Relaxed structures: YSc2Al3N6

One point defect at a time was put into YSc2Al3N6: Sc vacancy; Al-on-Y antisite; Sc-on-Y antisite. The perfect cell has 48 atoms. Its lattice was held, and the atoms relaxed.

A neutral Sc vacancy in YSc2Al3N6 (P-3m1), 48-atom cell, spin-polarized, relaxed in r2SCAN:
{"group": "P3m1", "cell": {"a": 6.155, "c": 15.131}, "sites": [["Al", "1a", 0, 0, 0.8476], ["Al", "1b", "1/3", "2/3", 0.1517], ["Al", "1c", "2/3", "1/3", 0.0047], ["Al", "3d", 0.1662, 0.3323, 0.0011], ["Al", "3d", 0.3177, 0.1588, 0.1591], ["Al", "3d", 0.5005, 0.001, 0.8478], ["N", "1a", 0, 0, 0.0753], ["N", "1a", 0, 0, 0.5983], ["N", "1b", "1/3", "2/3", 0.3984], ["N", "1b", "1/3", "2/3", 0.9228], ["N", "1c", "2/3", "1/3", 0.2254], ["N", "1c", "2/3", "1/3", 0.7743], ["N", "3d", 0.0017, 0.5008, 0.0726], ["N", "3d", 0.0025, 0.5012, 0.6008], ["N", "3d", 0.1663, 0.3325, 0.7742], ["N", "3d", 0.1719, 0.3438, 0.2204], ["N", "3d", 0.3323, 0.1661, 0.924], ["N", "3d", 0.3512, 0.1756, 0.4049], ["Sc", "1b", "1/3", "2/3", 0.6853], ["Sc", "3d", 0.0002, 0.5001, 0.3127], ["Sc", "3d", 0.3319, 0.1659, 0.6857], ["Y", "1c", "2/3", "1/3", 0.5053], ["Y", "3d", 0.1659, 0.3317, 0.4956]]}

A neutral Sc vacancy in YSc2Al3N6 (P-3m1), 48-atom cell, spin-polarized, relaxed in PBEsol:
{"group": "P3m1", "cell": {"a": 6.138, "c": 15.065}, "sites": [["Al", "1a", 0, 0, 0.8467], ["Al", "1b", "1/3", "2/3", 0.1526], ["Al", "1c", "2/3", "1/3", 0.0044], ["Al", "3d", 0.1662, 0.3324, 0.0011], ["Al", "3d", 0.3191, 0.1595, 0.1597], ["Al", "3d", 0.5005, 0.001, 0.847], ["N", "1a", 0, 0, 0.0754], ["N", "1a", 0, 0, 0.5983], ["N", "1b", "1/3", "2/3", 0.3986], ["N", "1b", "1/3", "2/3", 0.9229], ["N", "1c", "2/3", "1/3", 0.2265], ["N", "1c", "2/3", "1/3", 0.7734], ["N", "3d", 0.0012, 0.5006, 0.0733], ["N", "3d", 0.0027, 0.5013, 0.6008], ["N", "3d", 0.1663, 0.3326, 0.7734], ["N", "3d", 0.1719, 0.3437, 0.2217], ["N", "3d", 0.3326, 0.1663, 0.9238], ["N", "3d", 0.3506, 0.1753, 0.4051], ["Sc", "1b", "1/3", "2/3", 0.6845], ["Sc", "3d", 0.3321, 0.1661, 0.6848], ["Sc", "3d", 0.5002, 0.0004, 0.3137], ["Y", "1c", "2/3", "1/3", 0.5037], ["Y", "3d", 0.1657, 0.3313, 0.4951]]}

A neutral Sc vacancy in YSc2Al3N6 (P-3m1), 48-atom cell, spin-polarized, relaxed in r2SCAN+rVV10:
{"group": "P3m1", "cell": {"a": 6.143, "c": 15.096}, "sites": [["Al", "1a", 0, 0, 0.8475], ["Al", "1b", "1/3", "2/3", 0.1517], ["Al", "1c", "2/3", "1/3", 0.0046], ["Al", "3d", 0.1662, 0.3323, 0.001], ["Al", "3d", 0.3181, 0.1591, 0.159], ["Al", "3d", 0.5005, 0.0009, 0.8478], ["N", "1a", 0, 0, 0.0752], ["N", "1a", 0, 0, 0.5984], ["N", "1b", "1/3", "2/3", 0.3984], ["N", "1b", "1/3", "2/3", 0.9229], ["N", "1c", "2/3", "1/3", 0.2254], ["N", "1c", "2/3", "1/3", 0.7743], ["N", "3d", 0.0016, 0.5008, 0.0728], ["N", "3d", 0.0024, 0.5012, 0.6008], ["N", "3d", 0.1663, 0.3326, 0.7742], ["N", "3d", 0.1717, 0.3434, 0.2207], ["N", "3d", 0.3324, 0.1662, 0.9241], ["N", "3d", 0.3508, 0.1754, 0.4046], ["Sc", "1b", "1/3", "2/3", 0.6853], ["Sc", "3d", 0.0002, 0.5001, 0.3127], ["Sc", "3d", 0.3319, 0.166, 0.6857], ["Y", "1c", "2/3", "1/3", 0.505], ["Y", "3d", 0.1658, 0.3317, 0.4955]]}

A neutral Al-on-Y antisite in YSc2Al3N6 (P-3m1), 48-atom cell, relaxed in r2SCAN:
{"group": "P-3m1", "cell": {"a": 6.155, "c": 15.131}, "sites": [["Al", "1a", 0, 0, 0], ["Al", "1b", 0, 0, 0.5], ["Al", "2d", "1/3", "2/3", 0.8459], ["Al", "3e", 0, 0.5, 0], ["Al", "6i", 0.1668, 0.3336, 0.1544], ["N", "2c", 0, 0, 0.228], ["N", "2d", "1/3", "2/3", 0.0768], ["N", "2d", "1/3", "2/3", 0.5994], ["N", "6i", 0.0028, 0.5014, 0.2296], ["N", "6i", 0.159, 0.3181, 0.4069], ["N", "6i", 0.167, 0.334, 0.923], ["Sc", "2d", "1/3", "2/3", 0.3173], ["Sc", "6i", 0.1658, 0.3316, 0.683], ["Y", "3f", 0, 0.5, 0.5]]}

A neutral Al-on-Y antisite in YSc2Al3N6 (P-3m1), 48-atom cell, relaxed in PBEsol:
{"group": "P-3m1", "cell": {"a": 6.138, "c": 15.065}, "sites": [["Al", "1a", 0, 0, 0], ["Al", "1b", 0, 0, 0.5], ["Al", "2d", "1/3", "2/3", 0.8452], ["Al", "3e", 0, 0.5, 0], ["Al", "6i", 0.1669, 0.3338, 0.1551], ["N", "2c", 0, 0, 0.229], ["N", "2d", "1/3", "2/3", 0.0772], ["N", "2d", "1/3", "2/3", 0.5991], ["N", "6i", 0.0027, 0.5014, 0.2305], ["N", "6i", 0.1594, 0.3187, 0.4068], ["N", "6i", 0.167, 0.334, 0.9227], ["Sc", "2d", "1/3", "2/3", 0.3183], ["Sc", "6i", 0.1659, 0.3318, 0.6828], ["Y", "3f", 0, 0.5, 0.5]]}

A neutral Al-on-Y antisite in YSc2Al3N6 (P-3m1), 48-atom cell, relaxed in r2SCAN+rVV10:
{"group": "P-3m1", "cell": {"a": 6.143, "c": 15.096}, "sites": [["Al", "1a", 0, 0, 0], ["Al", "1b", 0, 0, 0.5], ["Al", "2d", "1/3", "2/3", 0.8459], ["Al", "3e", 0, 0.5, 0], ["Al", "6i", 0.1668, 0.3336, 0.1544], ["N", "2c", 0, 0, 0.228], ["N", "2d", "1/3", "2/3", 0.0768], ["N", "2d", "1/3", "2/3", 0.5995], ["N", "6i", 0.0028, 0.5014, 0.2296], ["N", "6i", 0.159, 0.3181, 0.4069], ["N", "6i", 0.167, 0.334, 0.923], ["Sc", "2d", "1/3", "2/3", 0.3175], ["Sc", "6i", 0.1658, 0.3316, 0.6831], ["Y", "3f", 0, 0.5, 0.5]]}

A neutral Sc-on-Y antisite in YSc2Al3N6 (P-3m1), 48-atom cell, relaxed in r2SCAN:
{"group": "P-3m1", "cell": {"a": 6.155, "c": 15.131}, "sites": [["Al", "1a", 0, 0, 0], ["Al", "2d", "1/3", "2/3", 0.8463], ["Al", "3e", 0, 0.5, 0], ["Al", "6i", 0.1667, 0.3333, 0.1537], ["N", "2c", 0, 0, 0.2277], ["N", "2d", "1/3", "2/3", 0.0765], ["N", "2d", "1/3", "2/3", 0.5993], ["N", "6i", 0.0014, 0.5007, 0.2284], ["N", "6i", 0.1627, 0.3254, 0.4043], ["N", "6i", 0.1668, 0.3336, 0.9234], ["Sc", "1b", 0, 0, 0.5], ["Sc", "2d", "1/3", "2/3", 0.3155], ["Sc", "6i", 0.1661, 0.3322, 0.6841], ["Y", "3f", 0, 0.5, 0.5]]}

A neutral Sc-on-Y antisite in YSc2Al3N6 (P-3m1), 48-atom cell, relaxed in PBEsol:
{"group": "P-3m1", "cell": {"a": 6.138, "c": 15.065}, "sites": [["Al", "1a", 0, 0, 0], ["Al", "2d", "1/3", "2/3", 0.8455], ["Al", "3e", 0, 0.5, 0], ["Al", "6i", 0.1667, 0.3334, 0.1545], ["N", "2c", 0, 0, 0.2286], ["N", "2d", "1/3", "2/3", 0.0769], ["N", "2d", "1/3", "2/3", 0.5991], ["N", "6i", 0.0014, 0.5007, 0.2294], ["N", "6i", 0.1627, 0.3253, 0.4045], ["N", "6i", 0.1668, 0.3336, 0.923], ["Sc", "1b", 0, 0, 0.5], ["Sc", "2d", "1/3", "2/3", 0.3163], ["Sc", "6i", 0.1661, 0.3322, 0.6836], ["Y", "3f", 0, 0.5, 0.5]]}

A neutral Sc-on-Y antisite in YSc2Al3N6 (P-3m1), 48-atom cell, relaxed in r2SCAN+rVV10:
{"group": "P-3m1", "cell": {"a": 6.143, "c": 15.096}, "sites": [["Al", "1a", 0, 0, 0], ["Al", "2d", "1/3", "2/3", 0.8463], ["Al", "3e", 0, 0.5, 0], ["Al", "6i", 0.1667, 0.3334, 0.1537], ["N", "2c", 0, 0, 0.2276], ["N", "2d", "1/3", "2/3", 0.0765], ["N", "2d", "1/3", "2/3", 0.5994], ["N", "6i", 0.0014, 0.5007, 0.2284], ["N", "6i", 0.1627, 0.3254, 0.4043], ["N", "6i", 0.1668, 0.3337, 0.9233], ["Sc", "1b", 0, 0, 0.5], ["Sc", "2d", "1/3", "2/3", 0.3156], ["Sc", "6i", 0.1661, 0.3322, 0.6842], ["Y", "3f", 0, 0.5, 0.5]]}
